Relaxed structures: Ba3Hf2S7

In Ba3Hf2S7, every Ba atom was replaced by Ca, Sr or Pb. Each began in the structure of Ba3Hf2S7, and the atoms and the lattice relaxed within its symmetry.

Ba3Hf2S7 (I4/mmm), relaxed in HSE06 (VASP):
{"group": "I4/mmm", "cell": {"a": 4.958, "c": 25.539}, "sites": [["Ba", "2a", 0, 0, 0], ["Ba", "4e", 0, 0, 0.1813], ["Hf", "4e", 0, 0, 0.4002], ["S", "2b", 0, 0, 0.5], ["S", "4e", 0, 0, 0.3029], ["S", "8g", 0, 0.5, 0.096]]}

Ba3Hf2S7 (I4/mmm), relaxed in PBEsol (VASP):
{"group": "I4/mmm", "cell": {"a": 4.92, "c": 25.278}, "sites": [["Ba", "2a", 0, 0, 0], ["Ba", "4e", 0, 0, 0.1808], ["Hf", "4e", 0, 0, 0.3999], ["S", "2b", 0, 0, 0.5], ["S", "4e", 0, 0, 0.3019], ["S", "8g", 0, 0.5, 0.0957]]}

Ba3Hf2S7 (I4/mmm), relaxed in r2SCAN (VASP):
{"group": "I4/mmm", "cell": {"a": 4.965, "c": 25.634}, "sites": [["Ba", "2a", 0, 0, 0], ["Ba", "4e", 0, 0, 0.1815], ["Hf", "4e", 0, 0, 0.4004], ["S", "2b", 0, 0, 0.5], ["S", "4e", 0, 0, 0.3029], ["S", "8g", 0, 0.5, 0.0959]]}

Ca3Hf2S7 (I4/mmm), unstable to distortion according to a learned potential, relaxed in HSE06 (VASP):
{"group": "I4/mmm", "cell": {"a": 4.907, "c": 23.802}, "sites": [["Ca", "2a", 0, 0, 0], ["Ca", "4e", 0, 0, 0.1782], ["Hf", "4e", 0, 0, 0.3931], ["S", "2b", 0, 0, 0.5], ["S", "4e", 0, 0, 0.2919], ["S", "8g", 0, 0.5, 0.1002]]}

Sr3Hf2S7 (I4/mmm), unstable to distortion according to a learned potential, relaxed in PBEsol (VASP):
{"group": "I4/mmm", "cell": {"a": 4.889, "c": 24.493}, "sites": [["Hf", "4e", 0, 0, 0.3968], ["S", "2b", 0, 0, 0.5], ["S", "4e", 0, 0, 0.2969], ["S", "8g", 0, 0.5, 0.0975], ["Sr", "2a", 0, 0, 0], ["Sr", "4e", 0, 0, 0.1796]]}

Sr3Hf2S7 (I4/mmm), unstable to distortion according to a learned potential, relaxed in r2SCAN (VASP):
{"group": "I4/mmm", "cell": {"a": 4.925, "c": 24.787}, "sites": [["Hf", "4e", 0, 0, 0.3972], ["S", "2b", 0, 0, 0.5], ["S", "4e", 0, 0, 0.2978], ["S", "8g", 0, 0.5, 0.0978], ["Sr", "2a", 0, 0, 0], ["Sr", "4e", 0, 0, 0.1805]]}

Pb3Hf2S7 (I4/mmm), unstable to distortion according to a learned potential, relaxed in HSE06 (VASP):
{"group": "I4/mmm", "cell": {"a": 4.926, "c": 24.37}, "sites": [["Hf", "4e", 0, 0, 0.3964], ["Pb", "2a", 0, 0, 0], ["Pb", "4e", 0, 0, 0.1807], ["S", "2b", 0, 0, 0.5], ["S", "4e", 0, 0, 0.2956], ["S", "8g", 0, 0.5, 0.0977]]}

Pb3Hf2S7 (I4/mmm), unstable to distortion according to a learned potential, relaxed in r2SCAN (VASP):
{"group": "I4/mmm", "cell": {"a": 4.932, "c": 24.449}, "sites": [["Hf", "4e", 0, 0, 0.3965], ["Pb", "2a", 0, 0, 0], ["Pb", "4e", 0, 0, 0.1812], ["S", "2b", 0, 0, 0.5], ["S", "4e", 0, 0, 0.2956], ["S", "8g", 0, 0.5, 0.0979]]}

Sr3Hf2S7 (I4/mmm), held on the lattice of Ba3Hf2S7, relaxed in HSE06 (VASP):
{"group": "I4/mmm", "cell": {"a": 4.958, "c": 25.54}, "sites": [["Hf", "4e", 0, 0, 0.3977], ["S", "2b", 0, 0, 0.5], ["S", "4e", 0, 0, 0.3001], ["S", "8g", 0, 0.5, 0.0984], ["Sr", "2a", 0, 0, 0], ["Sr", "4e", 0, 0, 0.1813]]}

Sr3Hf2S7 (I4/mmm), held on the lattice of Ba3Hf2S7, relaxed in PBEsol (VASP):
{"group": "I4/mmm", "cell": {"a": 4.92, "c": 25.278}, "sites": [["Hf", "4e", 0, 0, 0.3974], ["S", "2b", 0, 0, 0.5], ["S", "4e", 0, 0, 0.2991], ["S", "8g", 0, 0.5, 0.0981], ["Sr", "2a", 0, 0, 0], ["Sr", "4e", 0, 0, 0.1809]]}

Sr3Hf2S7 (I4/mmm), held on the lattice of Ba3Hf2S7, relaxed in r2SCAN (VASP):
{"group": "I4/mmm", "cell": {"a": 4.965, "c": 25.635}, "sites": [["Hf", "4e", 0, 0, 0.3978], ["S", "2b", 0, 0, 0.5], ["S", "4e", 0, 0, 0.3001], ["S", "8g", 0, 0.5, 0.0984], ["Sr", "2a", 0, 0, 0], ["Sr", "4e", 0, 0, 0.1815]]}
